Crystal record: Nb4WSe10 (R3m)

The starting structure is a calculated one, made by putting other elements into a structure from the Materials Project or the Crystallography Open Database and relaxing it with the learned potential PET-OMat.

Structure relaxed by r2SCAN+rVV10 in our DFT code. Relaxed separately: rVV10 (our DFT code).

Computing times, on virtual CPUs of a shared AMD EPYC server
Method | k-points | One run
r2SCAN+rVV10 (our DFT code) | 11×11×11 | 3.8 min on 8 CPUs
r2SCAN+rVV10 (VASP) | 11×11×11 | not given
rVV10 (our DFT code) | 11×11×11 | 3.1 min on 4 CPUs
One run is the wall time to compute the 15-atom cell from scratch, at fixed geometry with those k-points, plus any analysis of its bands, orbitals and charges, which differs between methods.

The density of states is a broadened average over interpolated bands, and can be 20% or more from the value at the Fermi level itself.

The crystal is trigonal (R3m). Its primitive cell in extended XYZ format, in Å:
15
Lattice="1.7157 -2.9717 0 1.7157 2.9717 0 -1.7157 0.9906 32.1115" pbc="T T T"
Se 1.716 0.991 27.655
Se 1.716 0.991 24.307
Se 1.716 0.991 8.318
Se 1.716 0.991 5.083
Se 0 1.981 21.217
Se 0 1.981 17.869
Se 1.716 -0.991 1.981
Se 0 0 30.746
Se 0 0 14.779
Se 0 0 11.431
Nb 0 0 0.309
Nb 1.716 0.991 13.109
Nb 0 1.981 25.984
Nb 0 0 19.546
W 1.716 -0.991 6.702

Property | Method and value
Formation energy (eV/atom) | r2SCAN+rVV10 gives −0.906, rVV10 gives −0.723
Volume per atom (Å³) | r2SCAN+rVV10 gives 21.83, rVV10 gives 22.45
Density of states within 0.4 eV of E_F (states/eV per atom) | r2SCAN+rVV10 gives 0.58, rVV10 gives 0.62

It has no band gap in r2SCAN+rVV10, and the states at the Fermi level are mainly Nb d and Se p. The tight-binding model GFN1-xTB disagrees on the density of states within 0.4 eV of E_F, giving 0.86 states/eV per atom.